Relaxed structures: LaHgHfAs3

In LaHgHfAs3, every As atom was replaced by P, Sb or Bi. Each began in the structure of LaHgHfAs3, and the atoms and the lattice relaxed within its symmetry.

LaHgHfAs3 (P21/m), relaxed in r2SCAN+D3(BJ) (our DFT code):
{"group": "P2_1/m", "cell": {"a": 7.806, "b": 3.954, "c": 9.196, "beta": 103.72}, "sites": [["As", "2e", 0.0953, 0.75, 0.8614], ["As", "2e", 0.3912, 0.25, 0.5284], ["As", "2e", 0.4338, 0.25, 0.1395], ["Hf", "2e", 0.3318, 0.25, 0.8465], ["Hg", "2e", 0.126, 0.75, 0.5743], ["La", "2e", 0.2094, 0.75, 0.2449]]}

LaHgHfAs3 (P21/m), relaxed in HISS (our DFT code):
{"group": "P2_1/m", "cell": {"a": 7.794, "b": 3.946, "c": 9.395, "beta": 103.42}, "sites": [["As", "2e", 0.0925, 0.75, 0.8555], ["As", "2e", 0.3912, 0.25, 0.5258], ["As", "2e", 0.4317, 0.25, 0.1372], ["Hf", "2e", 0.3318, 0.25, 0.8504], ["Hg", "2e", 0.1253, 0.75, 0.577], ["La", "2e", 0.2138, 0.75, 0.2516]]}

LaHgHfAs3 (P21/m), relaxed in optB88-vdW (CP2K):
{"group": "P2_1/m", "cell": {"a": 7.914, "b": 4.014, "c": 9.34, "beta": 104.08}, "sites": [["As", "2e", 0.0948, 0.75, 0.865], ["As", "2e", 0.392, 0.25, 0.5287], ["As", "2e", 0.4372, 0.25, 0.1406], ["Hf", "2e", 0.3295, 0.25, 0.8496], ["Hg", "2e", 0.1271, 0.75, 0.5735], ["La", "2e", 0.211, 0.75, 0.2441]]}

LaHgHfP3 (P21/m), relaxed in PBEsol (our DFT code):
{"group": "P2_1/m", "cell": {"a": 7.617, "b": 3.79, "c": 8.818, "beta": 103.74}, "sites": [["Hf", "2e", 0.3339, 0.25, 0.8532], ["Hg", "2e", 0.1287, 0.75, 0.5813], ["La", "2e", 0.207, 0.75, 0.2389], ["P", "2e", 0.0979, 0.75, 0.8688], ["P", "2e", 0.4106, 0.25, 0.5271], ["P", "2e", 0.4389, 0.25, 0.146]]}

LaHgHfP3 (P21/m), relaxed in r2SCAN+D3(BJ) (our DFT code):
{"group": "P2_1/m", "cell": {"a": 7.685, "b": 3.81, "c": 9.034, "beta": 104.17}, "sites": [["Hf", "2e", 0.3331, 0.25, 0.8574], ["Hg", "2e", 0.1311, 0.75, 0.5766], ["La", "2e", 0.2102, 0.75, 0.2394], ["P", "2e", 0.0976, 0.75, 0.8604], ["P", "2e", 0.4121, 0.25, 0.5228], ["P", "2e", 0.4393, 0.25, 0.1422]]}

LaHgHfP3 (P21/m), relaxed in HSE06 (our DFT code):
{"group": "P2_1/m", "cell": {"a": 7.685, "b": 3.813, "c": 9.171, "beta": 104.15}, "sites": [["Hf", "2e", 0.331, 0.25, 0.8614], ["Hg", "2e", 0.1305, 0.75, 0.579], ["La", "2e", 0.2148, 0.75, 0.2439], ["P", "2e", 0.0941, 0.75, 0.8588], ["P", "2e", 0.4127, 0.25, 0.5211], ["P", "2e", 0.4404, 0.25, 0.1427]]}

LaHgHfSb3 (P21/m), relaxed in PBEsol (our DFT code):
{"group": "P2_1/m", "cell": {"a": 8.149, "b": 4.153, "c": 9.573, "beta": 104.81}, "sites": [["Hf", "2e", 0.3099, 0.25, 0.811], ["Hg", "2e", 0.1074, 0.75, 0.577], ["La", "2e", 0.2134, 0.75, 0.255], ["Sb", "2e", 0.0907, 0.75, 0.8793], ["Sb", "2e", 0.374, 0.25, 0.5262], ["Sb", "2e", 0.4334, 0.25, 0.1276]]}

LaHgHfSb3 (P21/m), relaxed in r2SCAN+D3(BJ) (our DFT code):
{"group": "P2_1/m", "cell": {"a": 8.226, "b": 4.212, "c": 9.645, "beta": 104.13}, "sites": [["Hf", "2e", 0.3181, 0.25, 0.8193], ["Hg", "2e", 0.1115, 0.75, 0.5712], ["La", "2e", 0.2118, 0.75, 0.2538], ["Sb", "2e", 0.0922, 0.75, 0.8688], ["Sb", "2e", 0.3718, 0.25, 0.5273], ["Sb", "2e", 0.4314, 0.25, 0.1306]]}

LaHgHfSb3 (P21/m), relaxed in HSE06 (our DFT code):
{"group": "P2_1/m", "cell": {"a": 8.217, "b": 4.212, "c": 9.73, "beta": 103.68}, "sites": [["Hf", "2e", 0.3185, 0.25, 0.8203], ["Hg", "2e", 0.1097, 0.75, 0.5745], ["La", "2e", 0.2129, 0.75, 0.2563], ["Sb", "2e", 0.0907, 0.75, 0.8696], ["Sb", "2e", 0.3721, 0.25, 0.5277], ["Sb", "2e", 0.4296, 0.25, 0.1292]]}

LaHgHfBi3 (P21/m), relaxed in PBEsol (our DFT code):
{"group": "P2_1/m", "cell": {"a": 8.306, "b": 4.259, "c": 9.829, "beta": 105.53}, "sites": [["Bi", "2e", 0.0881, 0.75, 0.8805], ["Bi", "2e", 0.3645, 0.25, 0.5251], ["Bi", "2e", 0.434, 0.25, 0.1295], ["Hf", "2e", 0.3052, 0.25, 0.8082], ["Hg", "2e", 0.1017, 0.75, 0.5768], ["La", "2e", 0.2138, 0.75, 0.257]]}

LaHgHfBi3 (P21/m), relaxed in r2SCAN+D3(BJ) (our DFT code):
{"group": "P2_1/m", "cell": {"a": 8.374, "b": 4.308, "c": 9.878, "beta": 104.35}, "sites": [["Bi", "2e", 0.0899, 0.75, 0.8718], ["Bi", "2e", 0.3623, 0.25, 0.5276], ["Bi", "2e", 0.4307, 0.25, 0.1336], ["Hf", "2e", 0.3158, 0.25, 0.8189], ["Hg", "2e", 0.1049, 0.75, 0.5718], ["La", "2e", 0.2107, 0.75, 0.2578]]}

LaHgHfBi3 (P21/m), relaxed in HISS (our DFT code):
{"group": "P2_1/m", "cell": {"a": 8.344, "b": 4.309, "c": 10.008, "beta": 103.47}, "sites": [["Bi", "2e", 0.0904, 0.75, 0.8684], ["Bi", "2e", 0.3593, 0.25, 0.5293], ["Bi", "2e", 0.4251, 0.25, 0.1331], ["Hf", "2e", 0.322, 0.25, 0.8241], ["Hg", "2e", 0.1032, 0.75, 0.5749], ["La", "2e", 0.2095, 0.75, 0.2631]]}

LaHgHfBi3 (P21/m), relaxed in HSE06 (our DFT code):
{"group": "P2_1/m", "cell": {"a": 8.367, "b": 4.311, "c": 9.974, "beta": 103.96}, "sites": [["Bi", "2e", 0.0897, 0.75, 0.8725], ["Bi", "2e", 0.3613, 0.25, 0.5283], ["Bi", "2e", 0.4281, 0.25, 0.1331], ["Hf", "2e", 0.3178, 0.25, 0.8204], ["Hg", "2e", 0.1029, 0.75, 0.5751], ["La", "2e", 0.2105, 0.75, 0.2607]]}

LaHgHfBi3 (P21/m), relaxed in optB88-vdW (CP2K):
{"group": "P2_1/m", "cell": {"a": 8.535, "b": 4.369, "c": 10.076, "beta": 104.07}, "sites": [["Bi", "2e", 0.0919, 0.75, 0.8743], ["Bi", "2e", 0.3639, 0.25, 0.5291], ["Bi", "2e", 0.4289, 0.25, 0.1338], ["Hf", "2e", 0.3181, 0.25, 0.8203], ["Hg", "2e", 0.104, 0.75, 0.572], ["La", "2e", 0.208, 0.75, 0.2608]]}

LaHgHfP3 (P21/m), held on the lattice of LaHgHfAs3, relaxed in r2SCAN (our DFT code):
{"group": "P2_1/m", "cell": {"a": 7.849, "b": 3.973, "c": 9.325, "beta": 103.84}, "sites": [["Hf", "2e", 0.3325, 0.25, 0.8654], ["Hg", "2e", 0.1327, 0.75, 0.5692], ["La", "2e", 0.2148, 0.75, 0.2381], ["P", "2e", 0.1006, 0.75, 0.8516], ["P", "2e", 0.4195, 0.25, 0.5198], ["P", "2e", 0.4423, 0.25, 0.1404]]}

LaHgHfP3 (P21/m), held on the lattice of LaHgHfAs3, relaxed in PBEsol (our DFT code):
{"group": "P2_1/m", "cell": {"a": 7.746, "b": 3.934, "c": 9.038, "beta": 103.75}, "sites": [["Hf", "2e", 0.3348, 0.25, 0.8581], ["Hg", "2e", 0.131, 0.75, 0.5751], ["La", "2e", 0.2087, 0.75, 0.2343], ["P", "2e", 0.1006, 0.75, 0.8602], ["P", "2e", 0.4154, 0.25, 0.5247], ["P", "2e", 0.4413, 0.25, 0.144]]}

LaHgHfP3 (P21/m), held on the lattice of LaHgHfAs3, relaxed in r2SCAN+D3(BJ) (our DFT code):
{"group": "P2_1/m", "cell": {"a": 7.806, "b": 3.954, "c": 9.197, "beta": 103.72}, "sites": [["Hf", "2e", 0.3336, 0.25, 0.8622], ["Hg", "2e", 0.1317, 0.75, 0.5707], ["La", "2e", 0.2119, 0.75, 0.2364], ["P", "2e", 0.1007, 0.75, 0.8545], ["P", "2e", 0.4181, 0.25, 0.5214], ["P", "2e", 0.4416, 0.25, 0.1412]]}

LaHgHfP3 (P21/m), held on the lattice of LaHgHfAs3, relaxed in HSE06 (our DFT code):
{"group": "P2_1/m", "cell": {"a": 7.807, "b": 3.961, "c": 9.324, "beta": 103.5}, "sites": [["Hf", "2e", 0.3318, 0.25, 0.8654], ["Hg", "2e", 0.1314, 0.75, 0.5736], ["La", "2e", 0.217, 0.75, 0.2418], ["P", "2e", 0.0981, 0.75, 0.8526], ["P", "2e", 0.419, 0.25, 0.5198], ["P", "2e", 0.4419, 0.25, 0.141]]}
